Crystal record: CsAgS (P4/nmm)

CsAgS was modelled from NaAgS (P4/nmm) by replacing Na by Cs.

We optimised the atoms and lattice with plane-wave r2SCAN in VASP, keeping the symmetry. We then ran the hybrid HSE06 (Quantum ESPRESSO) on the result.

Computing times, on virtual CPUs of a shared Intel Xeon server
Method | k-points | One run
r2SCAN (VASP) | 6×6×3 | not given
TASK (GPAW) | 6×6×3 | 2.1 min on 2 CPUs
revTPSS (VASP) | 6×6×3 | not given
HSE06 (Quantum ESPRESSO) | 3×3×2 | not given
r2SCAN0 (VASP) | 4×4×2 | not given
One run is the wall time to compute the 6-atom cell from scratch, at fixed geometry with those k-points, plus any analysis of its bands, orbitals and charges, which differs between methods. Semilocal runs correct the energies, forces and stresses of r2SCAN0 (VASP) for a coarse k-mesh, and a single run's time leaves them out.

The formation energy's elemental references include the S8 molecule. A mobility here is the drift mobility that phonons alone allow, with no impurities, defects or alloy disorder; a Hall mobility can be 0.6 to 2 times that. It is from the Boltzmann equation at the r2SCAN geometry, with bands fitted to a separate HSE06 run and spin–orbit coupling added. The phonons and couplings are PBEsol's, as the program for them takes no meta-GGA. The phonons are adjusted to match the speeds of sound and zone-centre vibrations of r2SCAN (VASP), and PBEsol's permittivity is lowered by a rule tuned to measured ones. In tests with r2SCAN the mobility was 0.7 to 1.2 times the highest measured one for the purest crystals (Si, Ge, GaAs and InP). Across 33 crystals this ratio was typically 1.3, as it was with PBEsol, and between 0.8 and 5 in four cases out of five. A change of under about 10% can be numerical.

Band gap (eV): r2SCAN gives 1.37, HSE06 gives 1.82
Formation energy (eV/atom): r2SCAN gives −0.743
Volume per atom (Å³): r2SCAN gives 28.14
Electron mobility at 300 K (mean over directions), in cm²/(V s): r2SCAN gives 94.6

In r2SCAN the gap is nearly direct; the valence edge is mainly S p and Ag d; the conduction edge is mainly Ag s and S s. r2SCAN0 typically makes a semiconductor's gap 0.7 eV too wide. The hybrid r2SCAN0 in the program VASP disagrees on the band gap, giving 2.89 eV. TASK in the program GPAW disagrees on the band gap, giving 2.49 eV.

At 0 K, r2SCAN finds no imaginary vibration at the zone centre.

The crystal is tetragonal (P4/nmm). Its primitive cell in POSCAR format:
CsAgS
1.0
4.5356 0 0
0 4.5356 0
0 0 8.2082
Cs S Ag
2 2 2
Direct
0.5 0 0.3418
0 0.5 0.6582
0.5 0 0.8186
0 0.5 0.1814
0 0 0
0.5 0.5 0